Tetragonal TaNiTi2 from first principles

TaNiTi2 was modelled from TaNiAl2 (P4/mmm) by replacing Al by Ti.

Our DFT code relaxed the cell in r2SCAN, with our DFT code's soft PAW datasets, plane waves to 500 eV, Gaussian smearing of 0.1 eV. A copy was also relaxed with the hybrid HSE06 (our DFT code).

Computing times, on virtual CPUs of a shared AMD EPYC server
Method | k-points | One run
r2SCAN (our DFT code) | 12×12×5 | 21 s on 1 CPU
mBEEF (VASP) | 12×12×5 | not given
r2SCAN (our DFT code, second run) | 12×12×5 | 68 s on 1 CPU
HSE06 (our DFT code) | 10×10×4 | 55 s on 2 CPUs
HISS (our DFT code) | 10×10×4 | 56 s on 2 CPUs
One run is the wall time to compute the 4-atom cell from scratch, at fixed geometry with those k-points, plus any analysis of its bands, orbitals and charges, which differs between methods.

The properties listed below are for a state with no moment on Ni. The plasma energy is the unscreened one, from the bands' slopes on the Fermi surface, which was sampled on a fine grid of its own, and not on the k-mesh. It is not the plasmon's energy, which is shifted by transitions between bands. Among metals that have been measured, Drude fits to optical data mostly come within 10% of such values for simple and noble metals. They are up to about 40% lower for transition metals and their compounds, and lower still for strongly correlated ones. The mean over directions is a root mean square. Spin-orbit coupling can matter with Ta: in tests on metals with 5d elements, it lowered the plasma energy by 5% typically and 17% at most. The product ρλ of resistivity and mean free path follows from the Fermi surface alone, which was sampled on a fine grid of its own, and not on the k-mesh. It assumes one mean free path λ for all electrons, and gives neither ρ nor λ by itself. The smaller it is, the less resistivity a thin film's or wire's surfaces add. As a guide to real films it is rough: among metals that have been measured, fits to resistivity against thickness match it for some, and are larger for most, at times tenfold. The mean over directions is a harmonic one. Spin-orbit coupling can matter with Ta: in tests on W and Pt, it raised ρλ by 10 to 25%. HSE06 tends to make a metal's bands too wide and its moments too large, so a GGA is often nearer to measurement.

The crystal is tetragonal (P4/mmm). Its primitive cell in JSON:
{"lattice_angstrom": [[2.9268, 0.0, 0.0], [0.0, 2.9268, 0.0], [0.0, 0.0, 7.2349]], "species": ["Ti", "Ti", "Ni", "Ta"], "fractional": [[0.5, 0.5, 0.2824], [0.5, 0.5, 0.7176], [0.0, 0.0, 0.5], [0.0, 0.0, 0.0]]}

At 0 K, PBEsol in our DFT code finds an imaginary vibration in a supercell of 200 atoms, which may only come from too few k-points, though HSE06 finds no imaginary vibration at the zone centre.

Property | r2SCAN | HSE06
Formation energy (eV/atom) | −0.174 | −0.160
Volume per atom (Å³) | 15.49 | 15.51
Drude plasma energy (mean over directions), in eV | 3.45 | n/a
Resistivity times mean free path, ρλ (mean over directions), in 10⁻¹⁶ Ω m² | 14.27 | n/a

It has no band gap in r2SCAN. It has none in HSE06 or HISS either. PBEsol in our DFT code disagrees on the resistivity times mean free path, ρλ (mean over directions), giving 8.68 × 10⁻¹⁶ Ω m².